Relaxed structures: W3MoS8

In W3MoS8, a fraction x of the W atoms was replaced by Ta. Every composition used one cell of 12 atoms with 3 of these sites, and the atoms and the lattice relaxed.

Ta2WMoS8 (Cm), relaxed in PBE+D3(BJ) (VASP):
{"group": "Cm", "cell": {"a": 12.385, "b": 6.468, "c": 5.611, "beta": 107.69}, "sites": [["Mo", "2a", 0.001, 0.5, 0.0029], ["S", "2a", 0.1341, 0, 0.4188], ["S", "2a", 0.1344, 0.5, 0.4205], ["S", "2a", 0.368, 0, 0.2414], ["S", "2a", 0.3682, 0.5, 0.2403], ["S", "4b", 0.1319, 0.2497, 0.9261], ["S", "4b", 0.3702, 0.2503, 0.7506], ["Ta", "4b", 0.0008, 0.2509, 0.4978], ["W", "2a", 0.0009, 0, 0.0018]]}

Ta3MoS8 (Cm), relaxed in PBE+D3(BJ) (VASP):
{"group": "Cm", "cell": {"a": 12.446, "b": 6.531, "c": 5.665, "beta": 107.63}, "sites": [["Mo", "2a", 0.001, 0.5, 0.9954], ["S", "2a", 0.1322, 0, 0.4274], ["S", "2a", 0.1339, 0.5, 0.4125], ["S", "2a", 0.3683, 0, 0.2356], ["S", "2a", 0.3702, 0.5, 0.253], ["S", "4b", 0.1325, 0.2524, 0.9234], ["S", "4b", 0.3697, 0.248, 0.7484], ["Ta", "2a", 0.0008, 0, 0.0039], ["Ta", "4b", 0.0008, 0.2593, 0.5018]]}
